Relaxed structures: Ge2PbC3

Biaxial strain was applied to a sheet of Ge2PbC3 in its plane. Positive strain is tensile. Only the atoms relaxed in the strained cells.

A sheet of Ge2PbC3, relaxed in PBEsol (Quantum ESPRESSO):
6
Lattice="2.9706 0 0 -1.4853 2.5726 0 0 0 20.6155" pbc="T T F"
Ge 1.485 0.858 6.514
C 1.485 0.858 8.488
Ge 0 0 9.25
C 0 0 11.255
C 0 1.715 11.68
Pb 0 1.715 14.102

A sheet of Ge2PbC3, +1.2% biaxial strain in its plane, relaxed in PBEsol (Quantum ESPRESSO):
6
Lattice="3.0061 0 0 -1.503 2.6033 0 0 0 20.6155" pbc="T T F"
Ge 1.503 0.868 6.533
C 1.503 0.868 8.505
Ge 0 0 9.243
C 0 0 11.245
C 0 1.736 11.677
Pb 0 1.736 14.085

A sheet of Ge2PbC3, +2.4% biaxial strain in its plane, relaxed in PBEsol (Quantum ESPRESSO):
6
Lattice="3.0417 0 0 -1.5209 2.6342 0 0 0 20.6155" pbc="T T F"
Ge 1.521 0.878 6.547
C 1.521 0.878 8.519
Ge 0 0 9.236
C 0 0 11.237
C 0 1.756 11.676
Pb 0 1.756 14.073

A sheet of Ge2PbC3, +4.8% biaxial strain in its plane, relaxed in PBEsol (Quantum ESPRESSO):
6
Lattice="3.113 0 0 -1.5565 2.6959 0 0 0 20.6155" pbc="T T F"
Ge 1.557 0.899 6.565
C 1.557 0.899 8.542
Ge 0 0 9.229
C 0 0 11.223
C 0 1.797 11.676
Pb 0 1.797 14.053
